Relaxed structures: GaAl3N4

In GaAl3N4, every Ga atom was replaced by Sc or Y. Each began in the structure of GaAl3N4, and the atoms and the lattice relaxed within its symmetry.

GaAl3N4 (R3m), relaxed in r2SCAN (VASP):
{"group": "R3m", "cell": {"a": 3.113, "c": 30.506}, "sites": [["Al", "3a", 0, 0, 0.2491], ["Al", "3a", 0, 0, 0.5], ["Al", "3a", 0, 0, 0.751], ["Ga", "3a", 0, 0, 0.9999], ["N", "3a", 0, 0, 0.1871], ["N", "3a", 0, 0, 0.4379], ["N", "3a", 0, 0, 0.6894], ["N", "3a", 0, 0, 0.9356]]}

GaAl3N4 (R3m), relaxed in PBEsol (VASP):
{"group": "R3m", "cell": {"a": 3.117, "c": 30.534}, "sites": [["Al", "3a", 0, 0, 0.2491], ["Al", "3a", 0, 0, 0.5], ["Al", "3a", 0, 0, 0.7507], ["Ga", "3a", 0, 0, 0.0001], ["N", "3a", 0, 0, 0.0641], ["N", "3a", 0, 0, 0.3109], ["N", "3a", 0, 0, 0.5621], ["N", "3a", 0, 0, 0.8129]]}

GaAl3N4 (R3m), relaxed in vdW-DF (SIESTA):
{"group": "R3m", "cell": {"a": 3.163, "c": 31.027}, "sites": [["Al", "3a", 0, 0, 0.2487], ["Al", "3a", 0, 0, 0.5], ["Al", "3a", 0, 0, 0.7511], ["Ga", "3a", 0, 0, 0.0001], ["N", "3a", 0, 0, 0.0648], ["N", "3a", 0, 0, 0.3102], ["N", "3a", 0, 0, 0.5619], ["N", "3a", 0, 0, 0.8131]]}

ScAl3N4 (R3m), relaxed in r2SCAN (VASP):
{"group": "R3m", "cell": {"a": 3.166, "c": 31.507}, "sites": [["Al", "3a", 0, 0, 0.2458], ["Al", "3a", 0, 0, 0.4997], ["Al", "3a", 0, 0, 0.7537], ["N", "3a", 0, 0, 0.1856], ["N", "3a", 0, 0, 0.4396], ["N", "3a", 0, 0, 0.6938], ["N", "3a", 0, 0, 0.9318], ["Sc", "3a", 0, 0, 0]]}

ScAl3N4 (R3m), relaxed in PBEsol (VASP):
{"group": "R3m", "cell": {"a": 3.166, "c": 31.479}, "sites": [["Al", "3a", 0, 0, 0.2465], ["Al", "3a", 0, 0, 0.5002], ["Al", "3a", 0, 0, 0.7539], ["N", "3a", 0, 0, 0.0677], ["N", "3a", 0, 0, 0.3066], ["N", "3a", 0, 0, 0.5606], ["N", "3a", 0, 0, 0.8143], ["Sc", "3a", 0, 0, 0.0001]]}

ScAl3N4 (R3m), relaxed in vdW-DF (SIESTA):
{"group": "R3m", "cell": {"a": 3.211, "c": 31.871}, "sites": [["Al", "3a", 0, 0, 0.2466], ["Al", "3a", 0, 0, 0.5002], ["Al", "3a", 0, 0, 0.7539], ["N", "3a", 0, 0, 0.0677], ["N", "3a", 0, 0, 0.3067], ["N", "3a", 0, 0, 0.5606], ["N", "3a", 0, 0, 0.8143], ["Sc", "3a", 0, 0, 0]]}

YAl3N4 (R3m), unstable to distortion according to a learned potential, relaxed in r2SCAN (VASP):
{"group": "R3m", "cell": {"a": 3.218, "c": 32.477}, "sites": [["Al", "3a", 0, 0, 0.2427], ["Al", "3a", 0, 0, 0.4995], ["Al", "3a", 0, 0, 0.7563], ["N", "3a", 0, 0, 0.1843], ["N", "3a", 0, 0, 0.4411], ["N", "3a", 0, 0, 0.6984], ["N", "3a", 0, 0, 0.928], ["Y", "3a", 0, 0, 0.9998]]}

YAl3N4 (R3m), unstable to distortion according to a learned potential, relaxed in PBEsol (VASP):
{"group": "R3m", "cell": {"a": 3.218, "c": 32.439}, "sites": [["Al", "3a", 0, 0, 0.243], ["Al", "3a", 0, 0, 0.4996], ["Al", "3a", 0, 0, 0.7561], ["N", "3a", 0, 0, 0.1843], ["N", "3a", 0, 0, 0.4409], ["N", "3a", 0, 0, 0.698], ["N", "3a", 0, 0, 0.9283], ["Y", "3a", 0, 0, 0.9997]]}

YAl3N4 (R3m), unstable to distortion according to a learned potential, relaxed in vdW-DF (SIESTA):
{"group": "R3m", "cell": {"a": 3.27, "c": 32.904}, "sites": [["Al", "3a", 0, 0, 0.2439], ["Al", "3a", 0, 0, 0.5004], ["Al", "3a", 0, 0, 0.7571], ["N", "3a", 0, 0, 0.0717], ["N", "3a", 0, 0, 0.302], ["N", "3a", 0, 0, 0.559], ["N", "3a", 0, 0, 0.8157], ["Y", "3a", 0, 0, 0.0002]]}

ScAl3N4 (R3m), held on the lattice of GaAl3N4, relaxed in r2SCAN (VASP):
{"group": "R3m", "cell": {"a": 3.113, "c": 30.506}, "sites": [["Al", "3a", 0, 0, 0.246], ["Al", "3a", 0, 0, 0.5], ["Al", "3a", 0, 0, 0.754], ["N", "3a", 0, 0, 0.1854], ["N", "3a", 0, 0, 0.4394], ["N", "3a", 0, 0, 0.6938], ["N", "3a", 0, 0, 0.9316], ["Sc", "3a", 0, 0, 0.9999]]}

ScAl3N4 (R3m), held on the lattice of GaAl3N4, relaxed in PBEsol (VASP):
{"group": "R3m", "cell": {"a": 3.117, "c": 30.534}, "sites": [["Al", "3a", 0, 0, 0.2462], ["Al", "3a", 0, 0, 0.4999], ["Al", "3a", 0, 0, 0.7537], ["N", "3a", 0, 0, 0.0681], ["N", "3a", 0, 0, 0.3067], ["N", "3a", 0, 0, 0.5607], ["N", "3a", 0, 0, 0.8145], ["Sc", "3a", 0, 0, 0.0002]]}

ScAl3N4 (R3m), held on the lattice of GaAl3N4, relaxed in vdW-DF (SIESTA):
{"group": "R3m", "cell": {"a": 3.163, "c": 31.027}, "sites": [["Al", "3a", 0, 0, 0.2462], ["Al", "3a", 0, 0, 0.5], ["Al", "3a", 0, 0, 0.7537], ["N", "3a", 0, 0, 0.1855], ["N", "3a", 0, 0, 0.4393], ["N", "3a", 0, 0, 0.6933], ["N", "3a", 0, 0, 0.932], ["Sc", "3a", 0, 0, 0.9999]]}
